Computed properties of Au4TeO5 (I4mm)

Au4TeO5 was modelled from Ag4TeO5 (I4) by replacing Ag by Au.

How was it computed?
The geometry is from r2SCAN (our DFT code, 500 eV cutoff) under symmetry constraints. Values from PBEsol (our DFT code) follow a separate relaxation.

Computing times, on virtual CPUs of a shared AMD EPYC server
Method | k-points | One run
r2SCAN (our DFT code) | 8×8×8 | 2.3 min on 1 CPU
r2SCAN (VASP) | 8×8×8 | not given
PBEsol (our DFT code) | 8×8×8 | 90 s on 1 CPU
r2SCAN-L (VASP) | 8×8×8 | not given
r2SCAN (our DFT code, second run) | 8×8×8 | 76 s on 1 CPU
HISS (our DFT code) | 4×4×4 | 88 s on 2 CPUs
HSE06 (VASP) | 4×4×4 | not given
One run is the wall time to compute the 10-atom cell from scratch, at fixed geometry with those k-points, plus any analysis of its bands, orbitals and charges, which differs between methods.

A machine-learned potential finds that this structure, once disturbed, distorts and gains at least 12 meV per atom. The density of states is a broadened average over interpolated bands, and can be 20% or more from the value at the Fermi level itself.

Where are the atoms?
{"space_group": "I4mm (No. 107)", "abc_angstrom": [7.014, 7.014, 6.324], "angles": [90, 90, 90], "sites": [["O", "2a", 0, 0, 0.7738], ["O", "8c", 0.2123, 0.2123, 0.4813], ["Au", "8d", 0, 0.3127, 0.9767], ["Te", "2a", 0, 0, 0.4723]]}

What does the calculation predict?
Property | Method and value
Formation energy (eV/atom) | r2SCAN gives −0.222, PBEsol gives −0.194
Volume per atom (Å³) | r2SCAN gives 15.56, PBEsol gives 15.14
Density of states at E_F (states/eV per atom) | r2SCAN gives 0.26, PBEsol gives 0.26

It has no band gap in r2SCAN, and the states at the Fermi level are mainly Au d and O p. In VASP, r2SCAN gives a formation energy of −0.265 eV/atom. The hybrid HSE06 in our DFT code has no result, as its relaxation didn't settle in 14 steps. The machine-learned potential MACE-MPA-0 has no result, as it relaxes the parent to another structure.